Crystal record: Pb4MgSeTe4 (I4/mmm)

Pb4MgSeTe4 was derived from Pb4CdSeTe4 (I4/mmm; itself made from PbTe by substitution) by replacing Cd by Mg.

VASP relaxed the cell in r2SCAN, with PBE PAW potentials (Mg, Se, Te, Pb_d), a 450 eV cutoff, Gaussian smearing of 0.02 eV. That geometry also served for the hybrid HSE06 (VASP). A copy was also relaxed with PBEsol (VASP).

Computing times, on virtual CPUs of a shared Intel Xeon server
Method | k-points | One run
r2SCAN (VASP) | 6×6×6 | 4.1 min on 4 CPUs
PBEsol (VASP) | 6×6×6 | 3.2 min on 1 CPU
SCAN+rVV10 (VASP) | 6×6×6 | 5.9 min on 16 CPUs
B3LYP (VASP) | 3×3×3 | 2.6 min on 12 CPUs
HSE06 (VASP) | 3×3×3 | 3 min on 12 CPUs
One run is the wall time to compute the 10-atom cell from scratch, at fixed geometry with those k-points, plus any analysis of its bands, orbitals and charges, which differs between methods.

A machine-learned potential finds that this structure, once disturbed, distorts and gains at least 35 meV per atom. Spin-orbit coupling is left out of the properties listed below, though the crystal holds Pb and Te. Optical values are for the mean permittivity over polarisations, from direct transitions, broadened by 0.1 eV or more, and lack excitons, local fields and phonons. They have a k-mesh of their own (8×8×8), which can leave them a few per cent off. For HSE06 they come from the transitions of r2SCAN, all moved by the difference between the direct gaps, which can jump by a few tenths of an eV where that gap changes its k-point or its bands. The onset of absorption is not the band gap. In tests on known crystals, it was typically 23% too low in PBEsol and 8% too low in r2SCAN, but 9% too high with the hybrid HSE06.

Tetragonal, I4/mmm (No. 139), with a = 4.563 Å, c = 31.490 Å
Se 2a (0, 0, 0)
Mg 2b (0, 0, 1/2)
Te 4e (0, 0, 0.4097), 4e (0, 0, 0.1990)
Pb 4e (0, 0, 0.0917), 4e (0, 0, 0.3000)

At 0 K, PBEsol finds it unstable, with imaginary vibration at the zone centre (down to 130i cm⁻¹).

Band gap (eV): r2SCAN gives 1.24, HSE06 gives 1.34, PBEsol gives 0.80
Formation energy (eV/atom): r2SCAN gives −0.606, PBEsol gives −0.466
Volume per atom (Å³): r2SCAN gives 32.78, PBEsol gives 31.43
Onset of strong absorption (10 per μm), in eV: r2SCAN gives 1.57, HSE06 gives 1.66, PBEsol gives 1.23
Reflectance at 589 nm (%): r2SCAN gives 58.0, HSE06 gives 57.1, PBEsol gives 63.2

In r2SCAN the valence edge is mainly Te p and Pb s; the conduction edge is mainly Pb p and Te s. The hybrid B3LYP in the program VASP disagrees on the band gap, giving 1.85 eV. The tight-binding model GFN1-xTB disagrees on the volume per atom, giving 28.54 Å³.